Relaxed structures: Ga5Al3Sb8

In Ga5Al3Sb8, one Sb atom in 24 (site 2 of 8) was replaced by Se, Sn or Te. All runs used one cell of 48 atoms, in which the atoms and the lattice relaxed.

Ga5Al3Sb8 (Cm), relaxed in r2SCAN+D3(BJ)-ATM:
{"group": "Cm", "cell": {"a": 7.498, "b": 4.33, "c": 28.393, "beta": 95.03}, "sites": [["Al", "2a", 0.1246, 0, 0.374], ["Al", "2a", 0.3753, 0.5, 0.6259], ["Al", "2a", 0.5, 0, 0.5], ["Ga", "2a", 0, 0, 0], ["Ga", "2a", 0.1252, 0.5, 0.8756], ["Ga", "2a", 0.2496, 0.5, 0.2489], ["Ga", "2a", 0.2505, 0, 0.7512], ["Ga", "2a", 0.3748, 0, 0.1245], ["Sb", "2a", 0.0311, 0, 0.0935], ["Sb", "2a", 0.0314, 0.5, 0.5942], ["Sb", "2a", 0.1561, 0, 0.4682], ["Sb", "2a", 0.1563, 0.5, 0.969], ["Sb", "2a", 0.2808, 0.5, 0.3425], ["Sb", "2a", 0.2815, 0, 0.8446], ["Sb", "2a", 0.4059, 0, 0.2179], ["Sb", "2a", 0.4067, 0.5, 0.72]]}

Se substituting for Sb (site 2 of 8) in Ga5Al3Sb8 (Cm), 1 in 24, relaxed in r2SCAN:
48
Lattice="-6.5361 3.7711 0.0016 -6.5382 -3.7749 0.0031 2.1693 1.2524 28.2959" pbc="T T T"
Ga -8.702 -0.009 0.026
Ga -4.357 0.014 0.024
Ga -0.012 -0.007 0.021
Sb -6.513 -1.272 0.898
Sb -2.2 -1.27 0.895
Sb -4.356 2.541 0.896
Ga -6.52 -1.273 3.544
Ga -2.208 -1.275 3.541
Ga -4.36 2.536 3.542
Se -4.365 -2.52 4.397
Sb -6.539 1.257 4.427
Sb -2.179 1.254 4.425
Ga -4.366 -2.521 6.994
Ga -6.541 1.254 7.064
Ga -2.183 1.255 7.063
Sb -8.727 0 7.884
Sb -4.361 -0.012 7.882
Sb 0.002 0.001 7.884
Al -8.735 0.002 10.567
Al -4.364 -0.02 10.565
Al 0.007 0.004 10.565
Sb -6.55 -1.258 11.458
Sb -2.177 -1.257 11.457
Sb -4.362 2.503 11.457
Al -6.546 -1.261 14.139
Al -2.183 -1.26 14.138
Al -4.363 2.507 14.137
Sb -4.365 -2.52 15.027
Sb -6.542 1.253 15.036
Sb -2.184 1.254 15.035
Al -4.365 -2.52 17.711
Al -6.543 1.252 17.717
Al -2.185 1.254 17.715
Sb -8.723 -0.005 18.604
Sb -4.363 -0.006 18.603
Sb -0.005 -0.003 18.6
Ga -8.723 -0.005 21.269
Ga -4.363 -0.006 21.268
Ga -0.007 -0.004 21.265
Sb -6.543 -1.263 22.137
Sb -2.184 -1.261 22.142
Sb -4.363 2.511 22.136
Ga -6.545 -1.264 24.79
Ga -2.186 -1.262 24.802
Ga -4.365 2.51 24.788
Sb -4.371 -2.524 25.665
Sb -6.538 1.249 25.667
Sb -2.185 1.259 25.665

Se substituting for Sb (site 2 of 8) in Ga5Al3Sb8 (Cm), 1 in 24, relaxed in PBEsol:
48
Lattice="-6.5124 3.7568 0.0022 -6.5151 -3.7615 0.0044 2.1573 1.2455 28.1958" pbc="T T T"
Ga -8.669 -0.011 0.027
Ga -4.341 0.016 0.025
Ga -0.013 -0.008 0.02
Sb -6.488 -1.268 0.894
Sb -2.192 -1.266 0.89
Sb -4.34 2.533 0.891
Ga -6.491 -1.272 3.531
Ga -2.207 -1.274 3.528
Ga -4.345 2.533 3.529
Se -4.351 -2.512 4.377
Sb -2.17 1.249 4.408
Sb -6.516 1.253 4.41
Ga -4.352 -2.513 6.96
Ga -6.518 1.248 7.04
Ga -2.176 1.25 7.037
Sb -8.699 0.001 7.854
Sb -4.346 -0.015 7.852
Sb 0.002 0.001 7.853
Al -8.708 0.001 10.528
Al -4.35 -0.024 10.525
Al 0.007 0.004 10.525
Sb -6.53 -1.254 11.418
Sb -2.17 -1.253 11.416
Sb -4.348 2.49 11.416
Al -6.527 -1.258 14.09
Al -2.178 -1.257 14.089
Al -4.35 2.495 14.087
Sb -4.352 -2.513 14.974
Sb -6.521 1.246 14.986
Sb -2.179 1.248 14.984
Al -4.353 -2.513 17.649
Al -6.522 1.245 17.658
Al -2.18 1.247 17.656
Sb -8.695 -0.007 18.546
Sb -4.351 -0.008 18.543
Sb -0.008 -0.004 18.54
Ga -8.695 -0.007 21.2
Ga -4.35 -0.009 21.198
Ga -0.011 -0.006 21.194
Sb -6.523 -1.261 22.062
Sb -2.18 -1.258 22.071
Sb -4.351 2.5 22.06
Ga -6.525 -1.261 24.705
Ga -2.182 -1.26 24.722
Ga -4.352 2.498 24.702
Sb -4.36 -2.517 25.575
Sb -6.517 1.242 25.578
Sb -2.18 1.254 25.576

Se substituting for Sb (site 2 of 8) in Ga5Al3Sb8 (Cm), 1 in 24, relaxed in r2SCAN+D3(BJ)-ATM:
48
Lattice="-6.509 3.7557 0.0015 -6.511 -3.7591 0.0031 2.1605 1.2473 28.171" pbc="T T T"
Ga -8.666 -0.009 0.027
Ga -4.339 0.015 0.025
Ga -0.012 -0.007 0.022
Sb -6.486 -1.267 0.895
Sb -2.191 -1.265 0.892
Sb -4.338 2.531 0.894
Ga -6.492 -1.268 3.53
Ga -2.199 -1.27 3.528
Ga -4.342 2.527 3.529
Se -4.347 -2.51 4.375
Sb -2.17 1.249 4.404
Sb -6.512 1.252 4.405
Ga -4.348 -2.51 6.958
Ga -6.513 1.249 7.033
Ga -2.173 1.25 7.031
Sb -8.692 0.001 7.846
Sb -4.343 -0.014 7.845
Sb 0.003 0.002 7.846
Al -8.699 0.003 10.518
Al -4.345 -0.02 10.516
Al 0.008 0.005 10.517
Sb -6.523 -1.252 11.406
Sb -2.167 -1.251 11.405
Sb -4.344 2.492 11.405
Al -6.519 -1.256 14.076
Al -2.174 -1.255 14.075
Al -4.345 2.497 14.074
Sb -4.346 -2.509 14.96
Sb -6.515 1.248 14.97
Sb -2.175 1.249 14.969
Al -4.347 -2.51 17.633
Al -6.515 1.247 17.64
Al -2.176 1.249 17.638
Sb -8.686 -0.004 18.524
Sb -4.345 -0.006 18.522
Sb -0.004 -0.003 18.52
Ga -8.686 -0.004 21.177
Ga -4.345 -0.006 21.175
Ga -0.007 -0.004 21.173
Sb -6.516 -1.258 22.04
Sb -2.175 -1.256 22.046
Sb -4.345 2.501 22.039
Ga -6.518 -1.258 24.681
Ga -2.177 -1.257 24.695
Ga -4.346 2.499 24.68
Sb -4.353 -2.513 25.552
Sb -6.511 1.244 25.554
Sb -2.176 1.254 25.553

Sn substituting for Sb (site 2 of 8) in Ga5Al3Sb8 (Cm), 1 in 24, relaxed in r2SCAN:
48
Lattice="-6.523 3.7665 -0.0079 -6.5227 -3.7659 -0.0159 2.226 1.2852 28.3834" pbc="T T T"
Ga -8.714 0 -0.01
Ga -4.357 -0.014 -0.002
Ga 0.001 0 0.011
Sb -6.546 -1.255 0.876
Sb -2.179 -1.258 0.887
Sb -4.36 2.49 0.884
Ga -6.484 -1.266 3.541
Ga -4.339 2.55 3.549
Ga -2.186 -1.262 3.557
Sn -4.347 -2.51 4.401
Sb -6.518 1.257 4.38
Sb -2.171 1.259 4.388
Ga -4.317 -2.493 7.02
Ga -6.498 1.268 7.041
Ga -2.151 1.271 7.049
Sb -8.679 0.014 7.934
Sb -4.328 0.009 7.941
Sb 0.025 0.014 7.941
Al -8.66 0.014 10.601
Al -4.318 0.025 10.609
Al 0.027 0.015 10.611
Sb -6.49 -1.242 11.504
Sb -2.149 -1.241 11.508
Sb -4.321 2.533 11.512
Al -6.488 -1.237 14.174
Al -2.142 -1.236 14.18
Al -4.316 2.532 14.182
Sb -4.317 -2.492 15.08
Sb -6.492 1.273 15.076
Sb -2.144 1.273 15.083
Al -4.314 -2.49 17.755
Al -6.489 1.276 17.751
Al -2.14 1.275 17.759
Sb -8.665 0.018 18.638
Sb -4.317 0.02 18.646
Sb 0.032 0.018 18.654
Ga -8.66 0.02 21.298
Ga -4.313 0.022 21.306
Ga 0.037 0.021 21.314
Sb -6.488 -1.236 22.179
Sb -2.142 -1.236 22.181
Sb -4.315 2.531 22.187
Ga -6.484 -1.233 24.838
Ga -2.136 -1.233 24.837
Ga -4.31 2.534 24.846
Sb -4.311 -2.489 25.715
Sb -6.49 1.279 25.712
Sb -2.138 1.272 25.72

Sn substituting for Sb (site 2 of 8) in Ga5Al3Sb8 (Cm), 1 in 24, relaxed in PBEsol:
48
Lattice="-6.5 3.7536 -0.0065 -6.4993 -3.7524 -0.0129 2.2086 1.2751 28.2769" pbc="T T T"
Ga -6.495 -3.75 -0.001
Ga -8.681 0.004 -0.006
Ga -4.338 -0.014 0.001
Sb -2.166 -1.25 0.887
Sb -6.52 -1.247 0.877
Sb -4.341 2.483 0.883
Ga -6.463 -1.262 3.533
Ga -2.182 -1.26 3.546
Ga -4.325 2.539 3.539
Sn -4.332 -2.501 4.385
Sb -6.496 1.253 4.361
Sb -2.164 1.254 4.368
Ga -4.31 -2.489 6.995
Ga -6.482 1.26 7.013
Ga -2.15 1.262 7.019
Sb -8.654 0.011 7.901
Sb -4.318 0.006 7.908
Sb 0.018 0.01 7.907
Al -8.637 0.009 10.56
Al -4.312 0.022 10.567
Al 0.016 0.009 10.568
Sb -6.474 -1.243 11.461
Sb -2.151 -1.242 11.464
Sb -4.314 2.52 11.467
Al -6.472 -1.238 14.123
Al -2.142 -1.237 14.127
Al -4.309 2.519 14.129
Sb -4.309 -2.488 15.027
Sb -6.477 1.265 15.021
Sb -2.144 1.264 15.027
Al -4.304 -2.485 17.692
Al -6.472 1.268 17.687
Al -2.138 1.267 17.693
Sb -8.639 0.015 18.576
Sb -4.307 0.017 18.582
Sb 0.026 0.015 18.589
Ga -8.633 0.017 21.225
Ga -4.302 0.02 21.231
Ga 0.033 0.019 21.238
Sb -6.469 -1.233 22.102
Sb -2.138 -1.234 22.101
Sb -4.303 2.52 22.109
Ga -2.132 -1.231 24.746
Ga -6.464 -1.23 24.751
Ga -4.298 2.523 24.757
Sb -4.298 -2.482 25.623
Sb -6.471 1.272 25.62
Sb -2.134 1.266 25.627

Sn substituting for Sb (site 2 of 8) in Ga5Al3Sb8 (Cm), 1 in 24, relaxed in r2SCAN+D3(BJ)-ATM:
48
Lattice="-6.4959 3.7511 -0.0035 -6.4952 -3.75 -0.007 2.1879 1.2632 28.2611" pbc="T T T"
Ga -6.491 -3.748 0.003
Ga -8.674 0.003 0
Ga -4.336 -0.012 0.003
Sb -6.513 -1.247 0.88
Sb -2.163 -1.249 0.885
Sb -4.337 2.484 0.883
Ga -6.463 -1.263 3.535
Ga -2.185 -1.261 3.541
Ga -4.326 2.535 3.538
Sn -4.33 -2.5 4.387
Sb -6.494 1.251 4.366
Sb -2.164 1.252 4.369
Ga -4.315 -2.491 6.996
Ga -6.483 1.257 7.016
Ga -2.153 1.258 7.019
Sb -8.653 0.009 7.905
Sb -4.32 0.003 7.909
Sb 0.014 0.008 7.908
Al -8.639 0.006 10.563
Al -4.315 0.017 10.566
Al 0.011 0.006 10.567
Sb -6.476 -1.244 11.462
Sb -2.154 -1.244 11.463
Sb -4.316 2.514 11.465
Al -6.478 -1.241 14.122
Al -2.15 -1.241 14.124
Al -4.315 2.512 14.125
Sb -4.315 -2.491 15.024
Sb -6.481 1.259 15.019
Sb -2.151 1.259 15.022
Al -4.315 -2.491 17.687
Al -6.481 1.259 17.683
Al -2.151 1.258 17.686
Sb -8.647 0.008 18.57
Sb -4.317 0.009 18.574
Sb 0.013 0.008 18.577
Ga -8.646 0.008 21.219
Ga -4.317 0.01 21.222
Ga 0.015 0.009 21.226
Sb -6.482 -1.242 22.095
Sb -2.153 -1.243 22.092
Sb -4.317 2.509 22.098
Ga -6.48 -1.241 24.742
Ga -2.15 -1.241 24.736
Ga -4.315 2.51 24.746
Sb -4.314 -2.491 25.613
Sb -6.485 1.26 25.611
Sb -2.152 1.255 25.614

Te substituting for Sb (site 2 of 8) in Ga5Al3Sb8 (Cm), 1 in 24, relaxed in r2SCAN:
48
Lattice="-6.5606 3.7822 0.0024 -6.5654 -3.7905 0.0047 2.1733 1.2548 28.3424" pbc="T T T"
Sb -6.551 -1.271 0.846
Sb -2.194 -1.267 0.842
Sb -4.371 2.535 0.844
Ga -6.645 -1.223 3.486
Ga -2.124 -1.226 3.483
Ga -4.377 2.43 3.483
Te -4.387 -2.533 4.4
Sb -6.564 1.262 4.435
Sb -2.184 1.257 4.432
Ga -6.569 1.254 7.09
Ga -2.194 1.257 7.088
Ga -4.388 -2.534 7.154
Sb -8.747 -0.013 7.937
Sb -4.38 0.004 7.935
Sb -0.019 -0.011 7.937
Al -8.762 -0.009 10.622
Al -4.384 -0.011 10.62
Al -0.008 -0.005 10.621
Sb -6.573 -1.27 11.505
Sb -2.197 -1.268 11.504
Sb -4.381 2.516 11.503
Al -6.574 -1.271 14.189
Al -2.198 -1.269 14.187
Al -4.383 2.515 14.186
Sb -4.386 -2.532 15.072
Sb -6.57 1.254 15.074
Sb -2.195 1.256 15.072
Al -4.386 -2.532 17.757
Al -6.571 1.253 17.758
Al -2.196 1.255 17.756
Sb -8.759 -0.01 18.639
Sb -4.383 -0.008 18.637
Sb -0.007 -0.004 18.633
Ga -8.76 -0.011 21.307
Ga -4.385 -0.008 21.305
Ga -0.01 -0.006 21.301
Sb -6.571 -1.272 22.167
Sb -2.196 -1.268 22.164
Sb -4.382 2.518 22.164
Ga -6.575 -1.273 24.821
Ga -2.199 -1.27 24.821
Ga -4.385 2.515 24.818
Sb -4.388 -2.533 25.677
Sb -6.57 1.252 25.68
Sb -2.196 1.257 25.677
Ga -6.567 1.246 28.333
Ga -2.2 1.262 28.331
Ga 2.167 1.251 28.326

Te substituting for Sb (site 2 of 8) in Ga5Al3Sb8 (Cm), 1 in 24, relaxed in PBEsol:
48
Lattice="-6.5367 3.768 0.0031 -6.5419 -3.777 0.0061 2.1608 1.2475 28.2397" pbc="T T T"
Sb -6.524 -1.267 0.84
Sb -2.188 -1.263 0.835
Sb -4.354 2.528 0.837
Ga -6.615 -1.221 3.472
Ga -2.122 -1.225 3.468
Ga -4.36 2.426 3.468
Te -4.371 -2.524 4.382
Sb -6.54 1.257 4.419
Sb -2.176 1.252 4.416
Ga -4.374 -2.525 7.122
Ga -6.545 1.248 7.066
Ga -2.187 1.253 7.063
Sb -8.716 -0.013 7.907
Sb -4.364 0.003 7.904
Sb -0.02 -0.012 7.906
Al -8.734 -0.011 10.584
Al -4.371 -0.014 10.581
Al -0.01 -0.006 10.581
Sb -6.551 -1.267 11.464
Sb -2.19 -1.264 11.463
Sb -4.368 2.505 11.461
Al -6.554 -1.268 14.139
Al -2.193 -1.266 14.137
Al -4.37 2.503 14.136
Sb -4.373 -2.525 15.019
Sb -6.549 1.247 15.023
Sb -2.189 1.25 15.02
Al -4.374 -2.526 17.695
Al -6.551 1.245 17.697
Al -2.192 1.249 17.694
Sb -8.731 -0.012 18.578
Sb -4.371 -0.01 18.575
Sb -0.011 -0.006 18.571
Ga -8.732 -0.014 21.236
Ga -4.373 -0.01 21.233
Ga -0.014 -0.008 21.228
Sb -6.551 -1.27 22.09
Sb -2.193 -1.266 22.088
Sb -4.37 2.506 22.087
Ga -6.556 -1.271 24.734
Ga -2.195 -1.268 24.737
Ga -4.373 2.503 24.731
Sb -4.377 -2.527 25.584
Sb -6.55 1.244 25.587
Sb -2.192 1.25 25.584
Ga -6.546 1.237 28.231
Ga 2.153 1.243 28.222
Ga -2.196 1.257 28.228

Te substituting for Sb (site 2 of 8) in Ga5Al3Sb8 (Cm), 1 in 24, relaxed in r2SCAN+D3(BJ)-ATM:
48
Lattice="-6.5337 3.767 0.0022 -6.5382 -3.7748 0.0045 2.165 1.2499 28.2139" pbc="T T T"
Sb -6.523 -1.266 0.843
Sb -2.186 -1.262 0.839
Sb -4.353 2.525 0.841
Ga -6.617 -1.217 3.472
Ga -2.115 -1.221 3.469
Ga -4.358 2.42 3.47
Te -4.369 -2.523 4.377
Sb -6.537 1.257 4.414
Sb -2.175 1.252 4.412
Ga -4.37 -2.523 7.115
Ga -6.542 1.249 7.058
Ga -2.184 1.252 7.055
Sb -8.712 -0.013 7.898
Sb -4.362 0.003 7.895
Sb -0.018 -0.01 7.899
Al -8.726 -0.009 10.572
Al -4.366 -0.011 10.57
Al -0.007 -0.004 10.571
Sb -4.363 2.505 11.449
Sb -6.545 -1.264 11.451
Sb -2.187 -1.262 11.45
Al -6.546 -1.265 14.124
Al -2.188 -1.263 14.122
Al -4.364 2.505 14.121
Sb -4.367 -2.521 15.003
Sb -6.543 1.249 15.006
Sb -2.185 1.251 15.004
Al -4.367 -2.522 17.677
Al -6.544 1.248 17.679
Al -2.187 1.251 17.677
Sb -0.007 -0.004 18.55
Sb -8.722 -0.009 18.556
Sb -4.365 -0.007 18.553
Ga -8.723 -0.011 21.212
Ga -4.366 -0.007 21.21
Ga -0.009 -0.005 21.206
Sb -6.543 -1.266 22.066
Sb -2.187 -1.263 22.064
Sb -4.363 2.508 22.064
Ga -6.548 -1.267 24.709
Ga -2.189 -1.264 24.711
Ga -4.366 2.505 24.707
Sb -4.369 -2.523 25.56
Sb -6.543 1.247 25.563
Sb -2.187 1.252 25.561
Ga -6.539 1.241 28.206
Ga 2.158 1.246 28.199
Ga -2.19 1.258 28.203
